PtSn2V2S10 (P-3m1)

The starting structure is that of SnS2 (P-3m1), with 2/5 of the Sn replaced by V and 1/5 of the Sn replaced by Pt in one ordered arrangement.

rev-vdW-DF2: plane-wave DFT (VASP), gave the structure
r2SCAN+D3(BJ): meta-GGA DFT (GPAW), relaxed for itself

Computing times, on virtual CPUs of a shared Intel Xeon server
Method | k-points | One run
rev-vdW-DF2 (VASP) | 11×11×1 | not given
r2SCAN+D3(BJ) (GPAW) | 11×11×1 | 7.1 min on 8 CPUs
sX-LDA (VASP) | 6×6×1 | not given
PBEsol+DMFT (w2dynamics) | 12×12×1 | not given
One run is the wall time to compute the 15-atom cell from scratch, at fixed geometry with those k-points, plus any analysis of its bands, orbitals and charges, which differs between methods. DMFT's k-points and times are for primitive cells, which can have fewer atoms, and one run covers its bands and all the iterations of its loop.

A machine-learned potential finds that this structure, once disturbed, distorts and gains at least 6 meV per atom. The formation energy's elemental references include the S8 molecule. The density of states is a broadened average over interpolated bands, and can be 20% or more from the value at the Fermi level itself. The spins were started parallel, and another order may lie lower. A review of the runs doubts the density of states, as the average over energy may be far from the value at the Fermi level itself, and can even change the other way.

The crystal is trigonal (P-3m1). Its primitive cell in extended XYZ format, in Å:
15
Lattice="3.5158 0 0 -1.7579 3.0448 0 0 0 27.9918" pbc="T T T"
S 0 2.03 26.662
S 1.758 1.015 1.33
S 0 2.03 3.966
S 1.758 1.015 6.776
S 0 2.03 9.861
S 1.758 1.015 12.734
S 0 2.03 15.257
S 1.758 1.015 18.131
S 0 2.03 21.216
S 1.758 1.015 24.025
V 0 0 25.338
V 0 0 2.654
Sn 0 0 8.317
Sn 0 0 19.675
Pt 0 0 13.996

Property | rev-vdW-DF2 | r2SCAN+D3(BJ)
Formation energy (eV/atom) | −0.635 | −0.727
Spin moment per atom (μB) | 0.14 | 0.13
Volume per atom (Å³) | 19.98 | 20.05
Density of states within 0.4 eV of E_F (states/eV per atom) | 0.38 | 0.34

It has no band gap in rev-vdW-DF2, and the states at the Fermi level are mainly V d and S p. The hybrid HSE06+D3(BJ) in the program VASP has no result, as it failed a test of convergence. Dynamical mean-field theory (PBEsol+DMFT in w2dynamics; U = 4.9 eV and J = 0.64 eV on V d; a static U of 3 eV on S p) describes the paramagnet at 600 K. Such results depend on U and J, and some true Mott insulators stay metals. The paramagnet is a metal whose quasiparticles are damped, so its mass enhancement is rough. It has a mass enhancement of 1.9 and unscreened d moments of up to 1.0 μB.